Relaxed structures: LiNbO3

One point defect at a time was put into LiNbO3: Nb-on-Li antisite; Nb vacancy. The perfect cell has 40 atoms. Its lattice was held, and the atoms relaxed.

A neutral Nb-on-Li antisite in LiNbO3 (R-3), 40-atom cell, spin-polarized, relaxed in PBEsol (Quantum ESPRESSO):
{"group": "R3", "cell": {"a": 10.39, "c": 14.173}, "sites": [["Li", "3a", 0, 0, 0.3617], ["Li", "9b", 0.0002, 0.4985, 0.6411], ["Li", "9b", 0.1752, 0.3584, 0.6897], ["Nb", "3a", 0, 0, 0.1488], ["Nb", "3a", 0, 0, 0.6547], ["Nb", "3a", 0, 0, 0.8465], ["Nb", "9b", 0.0005, 0.5017, 0.8542], ["Nb", "9b", 0.0005, 0.5001, 0.1469], ["O", "9b", 0.0064, 0.6578, 0.2414], ["O", "9b", 0.0104, 0.1814, 0.5829], ["O", "9b", 0.0131, 0.1594, 0.2458], ["O", "9b", 0.0188, 0.344, 0.0907], ["O", "9b", 0.0232, 0.8486, 0.0902], ["O", "9b", 0.1597, 0.6777, 0.0931], ["O", "9b", 0.1673, 0.1506, 0.7431], ["O", "9b", 0.1754, 0.0237, 0.9104]]}
